Relaxed structures: Ti5Nb2N7

Biaxial strain was applied to Ti5Nb2N7 in the (010) plane. Positive strain is tensile. Indices refer to the conventional cell of the ordered crystal (C2/m). On the cubic axes of the simpler crystal in which Ti and Nb aren't told apart, (010) is of the type {110}. The atoms and the rest of the lattice relaxed, so that the only stress is the imposed one.

Ti5Nb2N7 (C2/m), +0.75% biaxial strain in the (010) plane, relaxed in PBE:
{"group": "C2/m", "cell": {"a": 10.177, "b": 3.02, "c": 9.192, "beta": 95.7}, "sites": [["N", "2c", 0, 0, 0.5], ["N", "4i", 0.0778, 0.5, 0.7891], ["N", "4i", 0.1431, 0, 0.0677], ["N", "4i", 0.221, 0.5, 0.36], ["Nb", "4i", 0.072, 0, 0.2857], ["Ti", "2b", 0, 0.5, 0], ["Ti", "4i", 0.142, 0.5, 0.5712], ["Ti", "4i", 0.2162, 0, 0.8598]]}

Ti5Nb2N7 (C2/m), +1.5% biaxial strain in the (010) plane, relaxed in PBE:
{"group": "C2/m", "cell": {"a": 10.253, "b": 3.006, "c": 9.261, "beta": 95.7}, "sites": [["N", "2c", 0, 0, 0.5], ["N", "4i", 0.0778, 0.5, 0.7891], ["N", "4i", 0.1431, 0, 0.0679], ["N", "4i", 0.2211, 0.5, 0.3601], ["Nb", "4i", 0.0721, 0, 0.2858], ["Ti", "2b", 0, 0.5, 0], ["Ti", "4i", 0.142, 0.5, 0.5713], ["Ti", "4i", 0.2163, 0, 0.8598]]}

Ti5Nb2N7 (C2/m), +2.25% biaxial strain in the (010) plane, relaxed in PBE:
{"group": "C2/m", "cell": {"a": 10.328, "b": 2.992, "c": 9.329, "beta": 95.7}, "sites": [["N", "2c", 0, 0, 0.5], ["N", "4i", 0.0779, 0.5, 0.7892], ["N", "4i", 0.143, 0, 0.0681], ["N", "4i", 0.2212, 0.5, 0.3602], ["Nb", "4i", 0.0722, 0, 0.2859], ["Ti", "2b", 0, 0.5, 0], ["Ti", "4i", 0.142, 0.5, 0.5715], ["Ti", "4i", 0.2165, 0, 0.8598]]}

Ti5Nb2N7 (C2/m), +2.25% biaxial strain in the (010) plane, other dimensions held, relaxed in PBE:
{"group": "C2/m", "cell": {"a": 10.328, "b": 3.036, "c": 9.329, "beta": 95.7}, "sites": [["N", "2c", 0, 0, 0.5], ["N", "4i", 0.0774, 0.5, 0.7891], ["N", "4i", 0.1431, 0, 0.0684], ["N", "4i", 0.2208, 0.5, 0.3599], ["Nb", "4i", 0.0721, 0, 0.2862], ["Ti", "2b", 0, 0.5, 0], ["Ti", "4i", 0.1423, 0.5, 0.5718], ["Ti", "4i", 0.2159, 0, 0.8602]]}
